Relaxed structures: TiIrCuGa

In TiIrCuGa, every Cu atom was replaced by Rh or Ag. Each began in the structure of TiIrCuGa, and the atoms and the lattice relaxed within its symmetry.

TiIrCuGa (F-43m), relaxed in PBEsol (our DFT code):
{"group": "F-43m", "cell": {"a": 6.041}, "sites": [["Cu", "4d", 0.25, 0.25, 0.75], ["Ga", "4b", 0, 0, 0.5], ["Ir", "4c", 0.25, 0.25, 0.25], ["Ti", "4a", 0, 0, 0]]}

TiIrCuGa (F-43m), relaxed in WC (GPAW):
{"group": "F-43m", "cell": {"a": 6.06}, "sites": [["Cu", "4d", 0.25, 0.25, 0.75], ["Ga", "4b", 0, 0, 0.5], ["Ir", "4c", 0.25, 0.25, 0.25], ["Ti", "4a", 0, 0, 0]]}

TiIrCuGa (F-43m), relaxed in MS0 (VASP):
{"group": "F-43m", "cell": {"a": 6.042}, "sites": [["Cu", "4d", 0.25, 0.25, 0.75], ["Ga", "4b", 0, 0, 0.5], ["Ir", "4c", 0.25, 0.25, 0.25], ["Ti", "4a", 0, 0, 0]]}

TiIrCuGa (F-43m), relaxed in LDA (SIESTA):
{"group": "F-43m", "cell": {"a": 5.999}, "sites": [["Cu", "4d", 0.25, 0.25, 0.75], ["Ga", "4b", 0, 0, 0.5], ["Ir", "4c", 0.25, 0.25, 0.25], ["Ti", "4a", 0, 0, 0]]}

TiIrRhGa (F-43m), unstable to distortion according to a learned potential, relaxed in PBEsol (our DFT code):
{"group": "F-43m", "cell": {"a": 6.08}, "sites": [["Ga", "4b", 0, 0, 0.5], ["Ir", "4c", 0.25, 0.25, 0.25], ["Rh", "4d", 0.25, 0.25, 0.75], ["Ti", "4a", 0, 0, 0]]}

TiIrRhGa (F-43m), unstable to distortion according to a learned potential, relaxed in WC (GPAW):
{"group": "F-43m", "cell": {"a": 6.101}, "sites": [["Ga", "4b", 0, 0, 0.5], ["Ir", "4c", 0.25, 0.25, 0.25], ["Rh", "4d", 0.25, 0.25, 0.75], ["Ti", "4a", 0, 0, 0]]}

TiIrRhGa (F-43m), unstable to distortion according to a learned potential, relaxed in MS0 (VASP):
{"group": "F-43m", "cell": {"a": 6.089}, "sites": [["Ga", "4b", 0, 0, 0.5], ["Ir", "4c", 0.25, 0.25, 0.25], ["Rh", "4d", 0.25, 0.25, 0.75], ["Ti", "4a", 0, 0, 0]]}

TiIrRhGa (F-43m), unstable to distortion according to a learned potential, relaxed in LDA (SIESTA):
{"group": "F-43m", "cell": {"a": 6.049}, "sites": [["Ga", "4b", 0, 0, 0.5], ["Ir", "4c", 0.25, 0.25, 0.25], ["Rh", "4d", 0.25, 0.25, 0.75], ["Ti", "4a", 0, 0, 0]]}

TiIrAgGa (F-43m), unstable to distortion according to a learned potential, relaxed in PBEsol (our DFT code):
{"group": "F-43m", "cell": {"a": 6.216}, "sites": [["Ag", "4d", 0.25, 0.25, 0.75], ["Ga", "4b", 0, 0, 0.5], ["Ir", "4c", 0.25, 0.25, 0.25], ["Ti", "4a", 0, 0, 0]]}

TiIrAgGa (F-43m), unstable to distortion according to a learned potential, relaxed in WC (GPAW):
{"group": "F-43m", "cell": {"a": 6.23}, "sites": [["Ag", "4d", 0.25, 0.25, 0.75], ["Ga", "4b", 0, 0, 0.5], ["Ir", "4c", 0.25, 0.25, 0.25], ["Ti", "4a", 0, 0, 0]]}

TiIrAgGa (F-43m), unstable to distortion according to a learned potential, relaxed in MS0 (VASP):
{"group": "F-43m", "cell": {"a": 6.22}, "sites": [["Ag", "4d", 0.25, 0.25, 0.75], ["Ga", "4b", 0, 0, 0.5], ["Ir", "4c", 0.25, 0.25, 0.25], ["Ti", "4a", 0, 0, 0]]}

TiIrAgGa (F-43m), unstable to distortion according to a learned potential, relaxed in LDA (SIESTA):
{"group": "F-43m", "cell": {"a": 6.176}, "sites": [["Ag", "4d", 0.25, 0.25, 0.75], ["Ga", "4b", 0, 0, 0.5], ["Ir", "4c", 0.25, 0.25, 0.25], ["Ti", "4a", 0, 0, 0]]}

TiIrAgGa (F-43m), held on the lattice of TiIrCuGa, relaxed in r2SCAN (our DFT code):
{"group": "F-43m", "cell": {"a": 6.067}, "sites": [["Ag", "4d", 0.25, 0.25, 0.75], ["Ga", "4b", 0, 0, 0.5], ["Ir", "4c", 0.25, 0.25, 0.25], ["Ti", "4a", 0, 0, 0]]}

TiIrAgGa (F-43m), held on the lattice of TiIrCuGa, relaxed in PBEsol (our DFT code):
{"group": "F-43m", "cell": {"a": 6.041}, "sites": [["Ag", "4d", 0.25, 0.25, 0.75], ["Ga", "4b", 0, 0, 0.5], ["Ir", "4c", 0.25, 0.25, 0.25], ["Ti", "4a", 0, 0, 0]]}

TiIrAgGa (F-43m), held on the lattice of TiIrCuGa, relaxed in WC (GPAW):
{"group": "F-43m", "cell": {"a": 6.06}, "sites": [["Ag", "4d", 0.25, 0.25, 0.75], ["Ga", "4b", 0, 0, 0.5], ["Ir", "4c", 0.25, 0.25, 0.25], ["Ti", "4a", 0, 0, 0]]}

TiIrAgGa (F-43m), held on the lattice of TiIrCuGa, relaxed in MS0 (VASP):
{"group": "F-43m", "cell": {"a": 6.041}, "sites": [["Ag", "4d", 0.25, 0.25, 0.75], ["Ga", "4b", 0, 0, 0.5], ["Ir", "4c", 0.25, 0.25, 0.25], ["Ti", "4a", 0, 0, 0]]}

TiIrAgGa (F-43m), held on the lattice of TiIrCuGa, relaxed in LDA (SIESTA):
{"group": "F-43m", "cell": {"a": 5.999}, "sites": [["Ag", "4d", 0.25, 0.25, 0.75], ["Ga", "4b", 0, 0, 0.5], ["Ir", "4c", 0.25, 0.25, 0.25], ["Ti", "4a", 0, 0, 0]]}
